Relaxed structures: CdZn4Te5

Films of CdZn4Te5 with (11-20) faces were cut to different thicknesses. Each has the bulk's composition, and bare surfaces. Indices refer to the conventional cell of the ordered crystal (R3m). On the cubic axes of the simpler crystal in which Zn and Cd aren't told apart, (11-20) is of the type {110}. The in-plane lattice was held at the bulk's, and all atoms relaxed.

The (11-20) surface of CdZn4Te5 (R3m), 4.3 Å film, relaxed in PBEsol (Quantum ESPRESSO):
20
Lattice="18.0074 0.0005 0 -1.0487 7.4527 0 0 0 15.1723" pbc="T T F"
Te 0.325 6.218 6.076
Te 11.763 0.17 6.308
Te 4.408 1.776 6.309
Te 14.899 3.084 6.288
Te 7.563 4.697 6.308
Zn 2.555 6.923 7.195
Zn 14.074 0.831 7.284
Zn 6.721 2.441 7.273
Cd 17.378 3.897 7.258
Zn 9.873 5.368 7.275
Cd 17.902 0.17 7.914
Zn 10.397 1.642 7.897
Zn 13.549 4.557 7.889
Zn 6.197 6.167 7.899
Zn 3.079 3.196 7.977
Te 8.087 0.97 8.864
Te 11.239 3.896 8.864
Te 3.884 5.502 8.864
Te 14.375 6.81 8.884
Te 0.849 2.491 9.097

The (11-20) surface of CdZn4Te5 (R3m), 6.5 Å film, relaxed in PBEsol (Quantum ESPRESSO):
30
Lattice="18.0074 0.0005 0 -1.0487 7.4527 0 0 0 17.3446" pbc="T T F"
Te 0.175 6.423 6.136
Te 14.67 3.283 6.346
Te 11.616 0.325 6.37
Te 4.316 1.885 6.359
Te 7.413 4.848 6.368
Cd 17.309 3.912 6.851
Zn 14.049 0.874 7.036
Zn 6.74 2.446 7.029
Zn 9.845 5.39 7.033
Zn 2.559 6.927 6.978
Te 8.098 0.964 8.672
Zn 10.742 1.281 8.672
Te 0.832 2.504 8.672
Zn 3.467 2.825 8.672
Te 11.21 3.911 8.672
Zn 13.858 4.229 8.672
Te 3.886 5.47 8.672
Zn 6.534 5.796 8.672
Te 14.386 6.855 8.672
Cd -0.779 7.202 8.672
Zn 14.049 0.874 10.308
Zn 6.74 2.446 10.315
Zn 9.845 5.39 10.311
Zn 2.559 6.927 10.367
Cd 17.309 3.912 10.493
Te 11.616 0.325 10.974
Te 4.316 1.885 10.986
Te 14.67 3.283 10.999
Te 7.413 4.848 10.976
Te 0.175 6.423 11.208

The (11-20) surface of CdZn4Te5 (R3m), 8.7 Å film, relaxed in PBEsol (Quantum ESPRESSO):
40
Lattice="18.0074 0.0005 0 -1.0487 7.4527 0 0 0 19.5169" pbc="T T F"
Te 0.226 6.376 5.982
Te 11.591 0.335 6.34
Te 4.309 1.886 6.335
Te 14.668 3.295 6.315
Te 7.434 4.838 6.34
Cd 17.275 3.975 6.951
Zn 2.521 6.952 7.03
Zn 13.98 0.933 7.12
Zn 6.694 2.486 7.121
Zn 9.821 5.434 7.131
Cd -0.906 7.304 8.352
Zn 6.471 5.87 8.541
Zn 10.655 1.366 8.553
Zn 3.378 2.905 8.552
Zn 13.801 4.321 8.553
Te 3.847 5.521 8.737
Te 14.315 6.927 8.745
Te 8.034 1.018 8.771
Te 0.767 2.548 8.767
Te 11.177 3.966 8.771
Te 11.701 0.24 10.746
Te 7.509 4.745 10.746
Te 0.242 6.274 10.75
Te 4.372 1.795 10.78
Te 14.84 3.201 10.772
Zn 14.326 0.595 10.964
Zn 6.995 2.144 10.976
Zn 10.13 5.093 10.964
Zn 2.854 6.632 10.965
Cd -0.382 3.578 11.164
Zn 10.346 1.707 12.386
Zn 13.456 4.66 12.396
Zn 6.17 6.213 12.396
Zn 3.046 3.225 12.487
Cd 17.799 0.249 12.566
Te 7.959 1.111 13.177
Te 11.067 4.061 13.177
Te 3.785 5.612 13.182
Te 14.144 7.022 13.202
Te 0.75 2.65 13.535
